Relaxed structures: Ru5Si3

A uniaxial stress strained Ru5Si3 along [001]. Positive strain is tensile. The atoms and the rest of the lattice relaxed, so that the only stress is the imposed one.

Ru5Si3 (Pbam), -2.4% uniaxial strain along [001], relaxed in LDA (VASP):
{"group": "Pbam", "cell": {"a": 5.247, "b": 9.797, "c": 3.899}, "sites": [["Ru", "2c", 0, 0.5, 0], ["Ru", "4g", 0.155, 0.7728, 0], ["Ru", "4h", 0.1668, 0.1084, 0.5], ["Si", "2a", 0, 0, 0], ["Si", "4h", 0.1253, 0.3596, 0.5]]}

Ru5Si3 (Pbam), -1.2% uniaxial strain along [001], relaxed in LDA (VASP):
{"group": "Pbam", "cell": {"a": 5.214, "b": 9.762, "c": 3.947}, "sites": [["Ru", "2c", 0, 0.5, 0], ["Ru", "4g", 0.1559, 0.7725, 0], ["Ru", "4h", 0.1664, 0.109, 0.5], ["Si", "2a", 0, 0, 0], ["Si", "4h", 0.1296, 0.3618, 0.5]]}

Ru5Si3 (Pbam), +1.2% uniaxial strain along [001], relaxed in LDA (VASP):
{"group": "Pbam", "cell": {"a": 5.158, "b": 9.697, "c": 4.043}, "sites": [["Ru", "2c", 0, 0.5, 0], ["Ru", "4g", 0.1579, 0.7723, 0], ["Ru", "4h", 0.1658, 0.1103, 0.5], ["Si", "2a", 0, 0, 0], ["Si", "4h", 0.1364, 0.3657, 0.5]]}

Ru5Si3 (Pbam), +2.4% uniaxial strain along [001], relaxed in LDA (VASP):
{"group": "Pbam", "cell": {"a": 5.132, "b": 9.667, "c": 4.091}, "sites": [["Ru", "2c", 0, 0.5, 0], ["Ru", "4g", 0.1588, 0.7722, 0], ["Ru", "4h", 0.1657, 0.1109, 0.5], ["Si", "2a", 0, 0, 0], ["Si", "4h", 0.1389, 0.3674, 0.5]]}

Ru5Si3 (Pbam), +2.4% uniaxial strain along [001], other dimensions held, relaxed in LDA (VASP):
{"group": "Pbam", "cell": {"a": 5.184, "b": 9.729, "c": 4.091}, "sites": [["Ru", "2c", 0, 0.5, 0], ["Ru", "4g", 0.1591, 0.7726, 0], ["Ru", "4h", 0.1659, 0.1103, 0.5], ["Si", "2a", 0, 0, 0], ["Si", "4h", 0.1355, 0.3658, 0.5]]}
